Relaxed structures: Mg3La2Pd2

The outermost plane of La on both faces of a (100) film of Mg3La2Pd2 was replaced by Ce, Pr or Nd. The film has 21 atoms in its cell. They relaxed, at the in-plane lattice that an earlier step gave it.

A (100) film of Mg3La2Pd2, about 14 Å thick (on the ordered crystal's own axes), relaxed in PBEsol (our DFT code):
21
Lattice="4.3644 0 0 0 7.7383 0 0 0 25.3069" pbc="T T F"
Mg 2.182 3.076 6.426
La 0 0.05 6.588
Pd 0 4.709 6.796
Mg 2.182 5.691 7.911
Mg 2.182 0.764 9.139
La 0 3.341 9.216
Pd 0 6.735 9.223
Pd 2.182 2.648 11.271
La 2.182 5.914 11.306
Mg 0 0.812 11.365
Mg 0 3.655 12.653
Mg 0 6.499 13.942
La 2.182 1.397 14.001
Pd 2.182 4.663 14.036
Pd 0 0.576 16.084
La 0 3.97 16.091
Mg 2.182 6.547 16.168
Mg 2.182 1.62 17.396
Pd 0 2.602 18.511
La 0 7.261 18.719
Mg 2.182 4.235 18.881

A (100) film of Mg3La2Pd2, about 14 Å thick (on the ordered crystal's own axes), relaxed in r2SCAN (VASP):
21
Lattice="4.3644 0 0 0 7.7383 0 0 0 25.3069" pbc="T T F"
Mg 2.182 3.103 6.31
La 0 0.085 6.461
Pd 0 4.706 6.695
Mg 2.182 5.711 7.815
Mg 2.182 0.76 9.08
La 0 3.351 9.15
Pd 0 6.767 9.15
Pd 2.182 2.627 11.244
Mg 0 0.826 11.329
La 2.182 5.93 11.29
Mg 0 3.655 12.653
La 2.182 1.381 14.017
Mg 0 6.485 13.978
Pd 2.182 4.684 14.063
Pd 0 0.544 16.157
La 0 3.96 16.157
Mg 2.182 6.551 16.227
Mg 2.182 1.6 17.492
Pd 0 2.605 18.612
La 0 7.226 18.846
Mg 2.182 4.207 18.997

A (100) film of Mg3La2Pd2, about 14 Å thick (on the ordered crystal's own axes), with Ce for the outermost La, spin-polarized, relaxed in PBEsol (our DFT code):
21
Lattice="4.3644 0 0 0 7.7383 0 0 0 25.454" pbc="T T F"
Mg 2.182 3.075 6.496
Ce 0 0.101 6.715
Pd 0 4.73 6.868
Mg 2.182 5.721 7.962
Mg 2.182 0.772 9.221
La 0 3.352 9.282
Pd 0 6.741 9.294
Mg 0 0.813 11.437
Pd 2.182 2.652 11.35
La 2.182 5.91 11.374
Mg 0 3.655 12.727
Mg 0 6.498 14.017
La 2.182 1.401 14.08
Pd 2.182 4.659 14.104
Pd 0 0.57 16.16
La 0 3.959 16.172
Mg 2.182 6.539 16.233
Mg 2.182 1.59 17.492
Pd 0 2.581 18.586
Ce 0 7.21 18.739
Mg 2.182 4.236 18.958
